Crystal record: Sc2Bi3SbTe9 (Cm)

The starting structure is that of Bi2Te3 (R-3m), with 1/3 of the Bi replaced by Sc and 1/6 of the Bi replaced by Sb in one ordered arrangement.

Structure relaxed by r2SCAN+D3(BJ) in our DFT code. Relaxed separately: rVV10 (our DFT code) and the machine-learned potential MACE-MPA-0+D3(BJ).

Computing times, on virtual CPUs of a shared AMD EPYC server
Method | k-points | One run
r2SCAN+D3(BJ) (our DFT code) | 6×6×6 | 3.7 min on 4 CPUs
r2SCAN+D3(BJ) (VASP) | 6×6×6 | not given
rVV10 (our DFT code) | 6×6×6 | 2.3 min on 4 CPUs
mBEEF (VASP) | 6×6×6 | not given
SCAN (VASP) | 6×6×6 | not given
HSE06+D3(BJ) (VASP) | 4×4×4 | not given
MACE-MPA-0+D3(BJ) | n/a | under 1 s on 1 CPU
One run is the wall time to compute the 15-atom cell from scratch, at fixed geometry with those k-points, plus any analysis of its bands, orbitals and charges, which differs between methods.

Formation energy (eV/atom): r2SCAN+D3(BJ) gives −0.628, rVV10 gives −0.513, MACE-MPA-0+D3(BJ) gives −0.542
Bulk modulus (GPa): MACE-MPA-0+D3(BJ) gives 31

The hybrid DSH in the program VASP has no result, as it needs a permittivity, and no sound one was reached.

At 0 K, MACE-MPA-0+D3(BJ) finds no imaginary vibration in a supercell of 60 atoms.

The crystal is monoclinic (Cm). Its primitive cell in extended XYZ format, in Å:
15
Lattice="0 -4.2673 0 -10.4594 2.1337 0.0081 -1.2974 2.1337 -11.0692" pbc="T T T"
Sc -2.207 0 -2.148
Sc -3.088 0 -9.644
Sb -2.832 -2.134 -5.929
Te -7.058 -2.134 -2.915
Te -1.49 2.134 -11.037
Te -3.6 -2.134 -0.808
Te -7.517 0 -6.571
Te -0.611 -2.134 -3.553
Te -4.155 0 -4.385
Te -7.853 2.134 -10.285
Te -1.011 0 -7.488
Te -4.535 2.134 -8.273
Bi -8.587 0 -1.454
Bi -9.113 2.134 -5.161
Bi -9.478 0 -8.853

Sc has 6 Te at 2.87 to 3.01 Å; Bi has 6 Te at 3.00 to 3.32 Å; Sb has 6 Te at 2.90 to 3.25 Å.